TlIn4I5 (Immm)

The starting structure is a calculated one from the Alexandria database (agm006104556).

Method
The geometry is from HSE06 (420 eV cutoff) under symmetry constraints. Single-point runs followed with the hybrid HSE03. Values from r2SCAN and the machine-learned potential MACE-MPA-0 follow a separate relaxation.

Computing times, on virtual CPUs of a shared Intel Xeon server
Method | k-points | One run
HSE06 | 5×5×5 | 74 s on 12 CPUs
r2SCAN | 5×5×5 | 2.1 min on 2 CPUs
HSE03 | 3×3×3 | 59 s on 2 CPUs
MACE-MPA-0 | n/a | under 1 s on 1 CPU
One run is the wall time to compute the 10-atom cell from scratch, at fixed geometry with those k-points, plus any analysis of its bands, orbitals and charges, which differs between methods.

Spin-orbit coupling is left out of the properties listed below, though the crystal holds I and Tl. The formation energy's elemental references include the I2 molecule. HSE03 is the screened hybrid HSE with about the range that was first printed for it, which is shorter than HSE06's.

Structure
{"space_group": "Immm (No. 71)", "abc_angstrom": [4.984, 7.047, 24.921], "angles": [90, 90, 90], "sites": [["In", "4i", 0, 0, 0.2007], ["In", "4i", 0, 0, 0.3999], ["I", "2d", 0, 0.5, 0], ["I", "4j", 0.5, 0, 0.1013], ["I", "4j", 0, 0.5, 0.1996], ["Tl", "2a", 0, 0, 0]]}

Tl has 6 I at 3.52 to 3.55 Å; In has 6 I at 3.51 to 3.53 Å.

Properties
Band gap (eV): HSE06 gives 1.97, r2SCAN gives 1.58, HSE03 gives 1.81
Formation energy (eV/atom): HSE06 gives −0.621, r2SCAN gives −0.673, MACE-MPA-0 gives −0.640
Volume per atom (Å³): HSE06 gives 43.76, r2SCAN gives 42.70, MACE-MPA-0 gives 44.38
Bulk modulus (GPa): MACE-MPA-0 gives 14
Shear modulus (GPa): MACE-MPA-0 gives 5
Debye temperature from elasticity (K): MACE-MPA-0 gives 95

In HSE06 the gap is direct. PBEsol in a DFT program disagrees on the band gap, giving 0.94 eV.

Stability
At 0 K, PBEsol in a DFT program finds no imaginary vibration at the zone centre.